Crystal record: Ta2Sn3Se10 (P-3m1)

The starting structure is that of SnSe2 (P-3m1), with 2/5 of the Sn replaced by Ta in one ordered arrangement.

We optimised the atoms and lattice with plane-wave r2SCAN+D3(BJ) in VASP, keeping the symmetry. We then ran the hybrid HSE06+D3(BJ) (VASP) on the result. For comparison we relaxed it with rev-vdW-DF2 (VASP).

Computing times, on virtual CPUs of a shared Intel Xeon server
Method | k-points | One run
r2SCAN+D3(BJ) (VASP) | 10×10×1 | not given
r2SCAN+D3(BJ) (GPAW) | 10×10×1 | 4.4 min on 8 CPUs
rev-vdW-DF2 (VASP) | 10×10×1 | not given
r2SCAN+rVV10 (VASP) | 10×10×1 | not given
HSE06+D3(BJ) (VASP) | 10×10×1 | not given
One run is the wall time to compute the 15-atom cell from scratch, at fixed geometry with those k-points, plus any analysis of its bands, orbitals and charges, which differs between methods. HSE06+D3(BJ) (VASP) takes its exact exchange from every second k-point along each axis.

HSE06+D3(BJ) tends to make a metal's bands too wide and its moments too large, so a GGA is often nearer to measurement. The density of states is a broadened average over interpolated bands, and can be 20% or more from the value at the Fermi level itself.

Property | r2SCAN+D3(BJ) | HSE06+D3(BJ) | rev-vdW-DF2
Formation energy (eV/atom) | −0.583 | n/a | −0.471
Volume per atom (Å³) | 24.55 | n/a | 24.51
Density of states within 0.4 eV of E_F (states/eV per atom) | 0.27 | 0.22 | 0.31

It has no band gap in r2SCAN+D3(BJ), and the states at the Fermi level are mainly Ta d. It has none in HSE06+D3(BJ) either.

Trigonal, P-3m1 (No. 164), with a = 3.697 Å, c = 31.123 Å
Se 2d (2/3, 1/3, 0.0506), 2d (2/3, 1/3, 0.2517), 2d (1/3, 2/3, 0.1546), 2d (2/3, 1/3, 0.4480), 2d (1/3, 2/3, 0.3508)
Sn 2c (0, 0, 0.1026), 1b (0, 0, 1/2)
Ta 2c (0, 0, 0.3013)